Relaxed structures: Sr4PbO5

One point defect at a time was put into Sr4PbO5: Pb-on-Sr antisite; Cu interstitial. The perfect cell has 30 atoms. Its lattice was held, and the atoms relaxed.

A neutral Pb-on-Sr antisite in Sr4PbO5 (I4), 30-atom cell, relaxed in HSE06:
30
Lattice="0 -8.1406 0 8.1406 0 0 -4.0703 4.0703 7.828" pbc="T T T"
Sr 2.442 -7.299 0.007
O 4.922 -6.566 0.041
Sr 7.3 -5.682 0.016
O 1.51 -4.934 0.038
Pb 4.182 -4.033 0.037
Sr 0.817 -2.468 0.022
O 3.227 -1.557 0.038
O 6.551 -3.241 0.221
O 4.075 -4.053 2.223
Sr 4.938 -6.488 2.599
Sr 1.628 -4.902 2.621
O 0.848 -2.498 2.642
Sr 3.242 -1.626 2.588
O 5.697 -0.817 2.626
Pb -0.135 -0.047 2.629
O -0.838 -5.644 2.666
Sr 6.521 -3.25 2.674
O 2.622 0.864 2.72
O -0.173 -0.055 4.796
Pb 2.561 0.821 5.089
O 1.531 -4.803 5.223
Pb 4.065 -4.049 5.245
Sr 0.817 -2.392 5.221
O 3.248 -1.586 5.206
O 4.881 1.522 5.24
Sr -0.795 2.408 5.231
O -1.581 -3.247 5.298
Sr -2.458 -0.855 5.267
O 4.055 -4.081 7.424
Sr 1.635 3.224 7.776

A neutral Pb-on-Sr antisite in Sr4PbO5 (I4), 30-atom cell, relaxed in PBEsol:
30
Lattice="0 -8.0993 0 8.0993 0 0 -4.0497 4.0497 7.7508" pbc="T T T"
Sr 2.432 -7.268 0.007
O 4.898 -6.545 0.026
Sr 7.262 -5.651 0.007
O 1.546 -4.892 0.024
Pb 4.077 -4.037 0.029
Sr 0.823 -2.438 0.011
O 3.212 -1.554 0.025
O 6.563 -3.209 0.147
O 4.049 -4.04 2.275
Sr 4.896 -6.467 2.577
O -0.835 -5.608 2.614
Sr 1.624 -4.883 2.603
Sr 6.483 -3.227 2.616
O 0.846 -2.492 2.611
Sr 3.219 -1.614 2.575
O 5.63 -0.826 2.599
Pb -0.083 -0.029 2.598
O 2.56 0.852 2.609
O -0.131 -0.042 4.833
Pb 2.5 0.831 5.105
O 1.512 -4.811 5.174
Pb 4.067 -4.031 5.193
O -1.572 -3.226 5.215
Sr 0.816 -2.389 5.17
O 3.228 -1.591 5.169
Sr -2.448 -0.842 5.187
O 4.896 1.533 5.185
Sr -0.802 2.399 5.173
O 4.048 -4.051 7.434
Sr 1.628 3.203 7.714

A neutral Pb-on-Sr antisite in Sr4PbO5 (I4), 30-atom cell, relaxed in r2SCAN:
30
Lattice="0 -8.1505 0 8.1505 0 0 -4.0752 4.0752 7.8253" pbc="T T T"
Sr 2.444 -7.311 0.015
O 4.928 -6.585 0.038
Sr 7.307 -5.687 0.014
O 1.53 -4.932 0.035
Pb 4.152 -4.047 0.029
Sr 0.82 -2.462 0.02
O 3.23 -1.561 0.036
O 6.58 -3.239 0.199
O 4.077 -4.062 2.232
Sr 4.939 -6.499 2.602
Sr 1.632 -4.909 2.626
O 0.85 -2.505 2.643
Sr 3.244 -1.628 2.597
O 5.684 -0.824 2.628
Pb -0.117 -0.042 2.62
O -0.839 -5.645 2.656
Sr 6.526 -3.251 2.666
O 2.605 0.862 2.689
O -0.157 -0.05 4.805
Pb 2.544 0.83 5.11
O 1.528 -4.822 5.222
Pb 4.082 -4.054 5.238
Sr 0.82 -2.396 5.225
O 3.251 -1.592 5.214
O 4.904 1.532 5.238
Sr -0.8 2.411 5.231
O -1.579 -3.249 5.289
Sr -2.462 -0.853 5.258
O 4.067 -4.081 7.435
Sr 1.639 3.223 7.781

A neutral Cu interstitial in Sr4PbO5 (I4), 30-atom cell, spin-polarized, relaxed in HSE06:
31
Lattice="0 -8.1406 0 8.1406 0 0 -4.0703 4.0703 7.828" pbc="T T T"
O 1.474 -5.011 0
O 6.483 -3.361 0
Sr 0.85 -2.552 0.004
O 4.067 -4.133 2.143
Sr 6.67 -3.222 2.429
Sr 3.165 -1.53 2.407
O 5.726 -0.748 2.544
Sr 4.865 -6.494 2.624
O -0.867 -5.674 2.633
Sr 1.658 -4.992 2.592
O 0.916 -2.624 2.607
Pb -0.132 0.058 2.568
O 2.567 0.831 2.579
Pb 4.447 -3.362 4.523
O -0.044 -0.035 4.815
Sr 0.878 -2.556 5.149
Sr 2.329 0.683 5.134
O 3.194 -1.565 5.242
Sr -2.351 -0.72 5.221
Sr -0.898 2.443 5.235
O 1.483 -5.083 5.286
O -1.459 -3.206 5.252
O 4.81 1.461 5.29
Cu 3.519 3.03 5.847
O 3.943 3.89 7.624
Sr -1.736 -3.267 7.767
O 0.795 -2.477 7.818
Sr 3.23 -1.763 7.765
Pb 0.09 -0.152 7.785
O -0.926 2.55 7.797
Sr 1.518 3.201 7.827

A neutral Cu interstitial in Sr4PbO5 (I4), 30-atom cell, spin-polarized, relaxed in PBEsol:
31
Lattice="0 -8.0993 0 8.0993 0 0 -4.0497 4.0497 7.7508" pbc="T T T"
Sr 0.844 -2.543 0.001
Sr 5.558 -0.876 0.01
O 4.032 -4.096 2.166
Sr 6.629 -3.199 2.408
Sr 3.159 -1.533 2.396
O 5.652 -0.764 2.533
Pb -0.098 0.031 2.524
O 2.522 0.822 2.528
Sr 4.837 -6.456 2.585
O -0.862 -5.62 2.587
Sr 1.651 -4.956 2.571
O 0.906 -2.585 2.579
Pb 4.432 -3.355 4.496
O -0.042 -0.035 4.831
Sr 0.886 -2.535 5.113
Sr -2.352 -0.716 5.146
Sr 2.311 0.68 5.085
O 1.49 -5.058 5.239
O -1.413 -3.193 5.191
O 3.177 -1.531 5.181
O 4.773 1.472 5.236
Sr -0.886 2.431 5.163
Cu 3.488 3.007 5.796
O 3.929 3.858 7.575
Sr -1.712 -3.256 7.678
O 0.793 -2.5 7.742
Sr 3.207 -1.743 7.693
O -2.565 -0.936 7.742
Pb 0.051 -0.131 7.682
O 2.424 0.718 7.729
O -0.916 2.505 7.703

A neutral Cu interstitial in Sr4PbO5 (I4), 30-atom cell, spin-polarized, relaxed in r2SCAN:
31
Lattice="0 -8.1505 0 8.1505 0 0 -4.0752 4.0752 7.8253" pbc="T T T"
O 1.484 -5.015 0.001
Sr 0.847 -2.555 0.005
Sr 5.596 -0.876 0.003
O 4.068 -4.123 2.149
Sr 6.675 -3.218 2.433
Sr 3.177 -1.536 2.413
O 5.713 -0.754 2.549
Sr 4.87 -6.496 2.622
O -0.867 -5.661 2.628
Sr 1.665 -4.991 2.599
O 0.918 -2.613 2.609
Pb -0.117 0.05 2.558
O 2.557 0.831 2.568
Pb 4.453 -3.375 4.53
O -0.046 -0.037 4.823
Sr 2.326 0.681 5.136
Sr 0.887 -2.556 5.159
O 3.2 -1.557 5.241
Sr -2.362 -0.728 5.214
Sr -0.9 2.444 5.226
O 1.492 -5.094 5.291
O -1.444 -3.212 5.25
O 4.808 1.468 5.291
Cu 3.516 3.027 5.83
O 3.949 3.885 7.608
Sr -1.733 -3.275 7.764
O 0.796 -2.498 7.819
Sr 3.231 -1.762 7.771
Pb 0.074 -0.144 7.769
O 2.429 0.717 7.814
O -0.925 2.537 7.785
